Relaxed structures: CuBi2S4

In CuBi2S4, a fraction x of the Cu atoms was replaced by Cd. Every composition used one cell of 14 atoms with 2 of these sites, and the atoms and the lattice relaxed.

CdCuBi4S8 (C2/m), unstable to distortion according to a learned potential, relaxed in PBEsol:
{"group": "C2/m", "cell": {"a": 12.66, "b": 3.941, "c": 14.298, "beta": 116.06}, "sites": [["Bi", "4i", 0.1524, 0.5, 0.8524], ["Bi", "4i", 0.2166, 0, 0.3736], ["Cd", "2a", 0, 0, 0], ["Cu", "2c", 0, 0, 0.5], ["S", "4i", 0.0079, 0, 0.1789], ["S", "4i", 0.0982, 0.5, 0.4388], ["S", "4i", 0.1525, 0, 0.662], ["S", "4i", 0.1658, 0.5, 0.044]]}
